Relaxed structures: Sc2Co3Si

One point defect at a time was put into Sc2Co3Si: Sc vacancy; Co-on-Sc antisite. The perfect cell has 36 atoms. Its lattice was held, and the atoms relaxed.

A neutral Sc vacancy in Sc2Co3Si (P63/mmc), 36-atom cell, relaxed in r2SCAN:
{"group": "R3", "cell": {"a": 8.632, "c": 22.234}, "sites": [["Co", "9b", 0.0005, 0.8397, 0.084], ["Co", "9b", 0.0012, 0.8365, 0.4159], ["Co", "9b", 0.013, 0.5068, 0.2492], ["Co", "9b", 0.1596, 0.3336, 0.2486], ["Co", "9b", 0.1606, 0.1587, 0.7499], ["Co", "9b", 0.1727, 0.8263, 0.9152], ["Sc", "3a", 0, 0, 0.1872], ["Sc", "3a", 0, 0, 0.315], ["Sc", "3a", 0, 0, 0.5185], ["Sc", "3a", 0, 0, 0.6469], ["Sc", "3a", 0, 0, 0.8875], ["Sc", "9b", 0.0001, 0.305, 0.016], ["Sc", "9b", 0.0001, 0.3234, 0.8111], ["Si", "9b", 0.0012, 0.6678, 0.1653], ["Si", "9b", 0.01, 0.675, 0.3332]]}

A neutral Sc vacancy in Sc2Co3Si (P63/mmc), 36-atom cell, relaxed in PBEsol:
{"group": "R3", "cell": {"a": 8.575, "c": 22.174}, "sites": [["Co", "9b", 0.0005, 0.8399, 0.0839], ["Co", "9b", 0.0013, 0.8378, 0.416], ["Co", "9b", 0.0118, 0.5046, 0.2492], ["Co", "9b", 0.16, 0.3336, 0.2487], ["Co", "9b", 0.1606, 0.1586, 0.7502], ["Co", "9b", 0.1715, 0.3453, 0.9154], ["Sc", "3a", 0, 0, 0.1874], ["Sc", "3a", 0, 0, 0.3144], ["Sc", "3a", 0, 0, 0.5194], ["Sc", "3a", 0, 0, 0.647], ["Sc", "3a", 0, 0, 0.8847], ["Sc", "9b", 0.0002, 0.3058, 0.0164], ["Sc", "9b", 0.0089, 0.3422, 0.4775], ["Si", "9b", 0.0008, 0.6674, 0.1654], ["Si", "9b", 0.0091, 0.6742, 0.3332]]}

A neutral Co-on-Sc antisite in Sc2Co3Si (P63/mmc), 36-atom cell, spin-polarized, relaxed in r2SCAN:
{"group": "R3", "cell": {"a": 8.632, "c": 22.234}, "sites": [["Co", "3a", 0, 0, 0.9908], ["Co", "9b", 0, 0.8357, 0.4159], ["Co", "9b", 0.0003, 0.8375, 0.7503], ["Co", "9b", 0.0008, 0.4959, 0.5835], ["Co", "9b", 0.1628, 0.334, 0.5836], ["Co", "9b", 0.1635, 0.1631, 0.082], ["Co", "9b", 0.1636, 0.3335, 0.2493], ["Sc", "3a", 0, 0, 0.1857], ["Sc", "3a", 0, 0, 0.3132], ["Sc", "3a", 0, 0, 0.52], ["Sc", "3a", 0, 0, 0.6475], ["Sc", "3a", 0, 0, 0.8654], ["Sc", "9b", 0.0035, 0.3354, 0.4789], ["Sc", "9b", 0.013, 0.3462, 0.6852], ["Si", "9b", 0.0007, 0.667, 0.6648], ["Si", "9b", 0.0008, 0.6674, 0.8321]]}

A neutral Co-on-Sc antisite in Sc2Co3Si (P63/mmc), 36-atom cell, spin-polarized, relaxed in PBEsol:
{"group": "R3", "cell": {"a": 8.575, "c": 22.174}, "sites": [["Co", "3a", 0, 0, 0.9874], ["Co", "9b", 0.0001, 0.495, 0.9162], ["Co", "9b", 0.0001, 0.8375, 0.416], ["Co", "9b", 0.0003, 0.8388, 0.0823], ["Co", "9b", 0.001, 0.497, 0.5834], ["Co", "9b", 0.1609, 0.1606, 0.75], ["Co", "9b", 0.1643, 0.3345, 0.5833], ["Sc", "3a", 0, 0, 0.187], ["Sc", "3a", 0, 0, 0.3131], ["Sc", "3a", 0, 0, 0.5204], ["Sc", "3a", 0, 0, 0.6463], ["Sc", "3a", 0, 0, 0.8657], ["Sc", "9b", 0.0003, 0.3308, 0.8116], ["Sc", "9b", 0.0149, 0.3481, 0.685], ["Si", "9b", 0.0005, 0.6681, 0.1659], ["Si", "9b", 0.001, 0.6668, 0.3331]]}
